Relaxed structures: Y4ZnSe3

One point defect at a time was put into Y4ZnSe3: Zn vacancy; Se vacancy (site 1 of 2); Y vacancy (next to 5 Se and 1 Zn). The perfect cell has 32 atoms. Its lattice was held, and the atoms relaxed.

Y4ZnSe3 (I4/mmm), relaxed in r2SCAN:
{"group": "I4/mmm", "cell": {"a": 5.794, "c": 11.567}, "sites": [["Se", "2b", 0, 0, 0.5], ["Se", "4d", 0, 0.5, 0.25], ["Y", "4c", 0, 0.5, 0], ["Y", "4e", 0, 0, 0.2472], ["Zn", "2a", 0, 0, 0]]}

Y4ZnSe3 (I4/mmm), relaxed in PBEsol:
{"group": "I4/mmm", "cell": {"a": 5.719, "c": 11.393}, "sites": [["Se", "2b", 0, 0, 0.5], ["Se", "4d", 0, 0.5, 0.25], ["Y", "4c", 0, 0.5, 0], ["Y", "4e", 0, 0, 0.2509], ["Zn", "2a", 0, 0, 0]]}

Y4ZnSe3 (I4/mmm), relaxed in r2SCAN+SOC:
{"group": "I4/mmm", "cell": {"a": 5.794, "c": 11.566}, "sites": [["Se", "2b", 0, 0, 0.5], ["Se", "4d", 0, 0.5, 0.25], ["Y", "4c", 0, 0.5, 0], ["Y", "4e", 0, 0, 0.2472], ["Zn", "2a", 0, 0, 0]]}

A neutral Zn vacancy in Y4ZnSe3 (I4/mmm), 32-atom cell, relaxed in r2SCAN:
{"group": "I4/mmm", "cell": {"a": 8.194, "c": 23.133}, "sites": [["Se", "4c", 0, 0.5, 0], ["Se", "4e", 0, 0, 0.2515], ["Se", "16m", 0.2476, 0.2476, 0.1239], ["Y", "4e", 0, 0, 0.1287], ["Y", "4e", 0, 0, 0.3778], ["Y", "8f", 0.25, 0.25, 0.25], ["Y", "8g", 0, 0.5, 0.127], ["Y", "8h", 0.2419, 0.2419, 0.5], ["Zn", "2b", 0, 0, 0.5], ["Zn", "4d", 0, 0.5, 0.25]]}

A neutral Zn vacancy in Y4ZnSe3 (I4/mmm), 32-atom cell, relaxed in PBEsol:
{"group": "I4/mmm", "cell": {"a": 8.089, "c": 22.786}, "sites": [["Se", "4c", 0, 0.5, 0], ["Se", "4e", 0, 0, 0.251], ["Se", "16m", 0.2482, 0.2482, 0.1243], ["Y", "4e", 0, 0, 0.1285], ["Y", "4e", 0, 0, 0.376], ["Y", "8f", 0.25, 0.25, 0.25], ["Y", "8g", 0, 0.5, 0.1249], ["Y", "8h", 0.2456, 0.2456, 0.5], ["Zn", "2b", 0, 0, 0.5], ["Zn", "4d", 0, 0.5, 0.25]]}

A neutral Zn vacancy in Y4ZnSe3 (I4/mmm), 32-atom cell, relaxed in r2SCAN+SOC:
{"group": "I4/mmm", "cell": {"a": 8.194, "c": 23.133}, "sites": [["Se", "4c", 0, 0.5, 0], ["Se", "4e", 0, 0, 0.2515], ["Se", "16m", 0.2476, 0.2476, 0.1239], ["Y", "4e", 0, 0, 0.1287], ["Y", "4e", 0, 0, 0.3778], ["Y", "8f", 0.25, 0.25, 0.25], ["Y", "8g", 0, 0.5, 0.127], ["Y", "8h", 0.242, 0.242, 0.5], ["Zn", "2b", 0, 0, 0.5], ["Zn", "4d", 0, 0.5, 0.25]]}

A neutral Se vacancy (site 1 of 2) in Y4ZnSe3 (I4/mmm), 32-atom cell, relaxed in r2SCAN:
{"group": "I4/mmm", "cell": {"a": 8.194, "c": 23.133}, "sites": [["Se", "2a", 0, 0, 0], ["Se", "4d", 0, 0.5, 0.25], ["Se", "16m", 0.2498, 0.2498, 0.3751], ["Y", "4e", 0, 0, 0.1272], ["Y", "4e", 0, 0, 0.3771], ["Y", "8f", 0.25, 0.25, 0.25], ["Y", "8g", 0, 0.5, 0.1231], ["Y", "8h", 0.2481, 0.2481, 0], ["Zn", "4c", 0, 0.5, 0], ["Zn", "4e", 0, 0, 0.2518]]}

A neutral Se vacancy (site 1 of 2) in Y4ZnSe3 (I4/mmm), 32-atom cell, relaxed in PBEsol:
{"group": "I4/mmm", "cell": {"a": 8.089, "c": 22.786}, "sites": [["Se", "2a", 0, 0, 0], ["Se", "4d", 0, 0.5, 0.25], ["Se", "16m", 0.2496, 0.2496, 0.3752], ["Y", "4e", 0, 0, 0.1255], ["Y", "4e", 0, 0, 0.3796], ["Y", "8f", 0.25, 0.25, 0.25], ["Y", "8g", 0, 0.5, 0.1249], ["Y", "8h", 0.2478, 0.2478, 0], ["Zn", "4c", 0, 0.5, 0], ["Zn", "4e", 0, 0, 0.2523]]}

A neutral Se vacancy (site 1 of 2) in Y4ZnSe3 (I4/mmm), 32-atom cell, relaxed in r2SCAN+SOC:
{"group": "I4/mmm", "cell": {"a": 8.194, "c": 23.133}, "sites": [["Se", "2a", 0, 0, 0], ["Se", "4d", 0, 0.5, 0.25], ["Se", "16m", 0.2498, 0.2498, 0.3751], ["Y", "4e", 0, 0, 0.1272], ["Y", "4e", 0, 0, 0.3771], ["Y", "8f", 0.25, 0.25, 0.25], ["Y", "8g", 0, 0.5, 0.1232], ["Y", "8h", 0.2481, 0.2481, 0], ["Zn", "4c", 0, 0.5, 0], ["Zn", "4e", 0, 0, 0.2518]]}

A neutral Y vacancy (next to 5 Se and 1 Zn) in Y4ZnSe3 (I4/mmm), 32-atom cell, relaxed in r2SCAN:
{"group": "I4mm", "cell": {"a": 8.194, "c": 23.133}, "sites": [["Se", "2a", 0, 0, 0.2491], ["Se", "2a", 0, 0, 0.7485], ["Se", "4b", 0, 0.5, 0.4987], ["Se", "8c", 0.2488, 0.2488, 0.1258], ["Se", "8c", 0.2495, 0.2495, 0.8761], ["Y", "2a", 0, 0, 0.1195], ["Y", "2a", 0, 0, 0.3762], ["Y", "2a", 0, 0, 0.6232], ["Y", "4b", 0, 0.5, 0.1252], ["Y", "4b", 0, 0.5, 0.3735], ["Y", "8c", 0.2436, 0.2436, 0.5008], ["Y", "8c", 0.2476, 0.2476, 0.7508], ["Zn", "2a", 0, 0, 0.5015], ["Zn", "2a", 0, 0, 0.9998], ["Zn", "4b", 0, 0.5, 0.2493]]}

A neutral Y vacancy (next to 5 Se and 1 Zn) in Y4ZnSe3 (I4/mmm), 32-atom cell, relaxed in PBEsol:
{"group": "I4mm", "cell": {"a": 8.089, "c": 22.786}, "sites": [["Se", "2a", 0, 0, 0.2494], ["Se", "2a", 0, 0, 0.7512], ["Se", "4b", 0, 0.5, 0.4988], ["Se", "8c", 0.2473, 0.2473, 0.8757], ["Se", "8c", 0.2491, 0.2491, 0.1255], ["Y", "2a", 0, 0, 0.1221], ["Y", "2a", 0, 0, 0.3748], ["Y", "2a", 0, 0, 0.6258], ["Y", "4b", 0, 0.5, 0.1236], ["Y", "4b", 0, 0.5, 0.3751], ["Y", "8c", 0.2442, 0.2442, 0.5006], ["Y", "8c", 0.2481, 0.2481, 0.7505], ["Zn", "2a", 0, 0, 0.5016], ["Zn", "2a", 0, 0, 0.998], ["Zn", "4b", 0, 0.5, 0.249]]}

A neutral Y vacancy (next to 5 Se and 1 Zn) in Y4ZnSe3 (I4/mmm), 32-atom cell, relaxed in r2SCAN+SOC:
{"group": "I4mm", "cell": {"a": 8.194, "c": 23.133}, "sites": [["Se", "2a", 0, 0, 0.2492], ["Se", "2a", 0, 0, 0.7485], ["Se", "4b", 0, 0.5, 0.4987], ["Se", "8c", 0.2488, 0.2488, 0.1258], ["Se", "8c", 0.2495, 0.2495, 0.8761], ["Y", "2a", 0, 0, 0.1195], ["Y", "2a", 0, 0, 0.3762], ["Y", "2a", 0, 0, 0.6232], ["Y", "4b", 0, 0.5, 0.1252], ["Y", "4b", 0, 0.5, 0.3735], ["Y", "8c", 0.2437, 0.2437, 0.5009], ["Y", "8c", 0.2476, 0.2476, 0.7508], ["Zn", "2a", 0, 0, 0.5015], ["Zn", "2a", 0, 0, 0.9998], ["Zn", "4b", 0, 0.5, 0.2493]]}
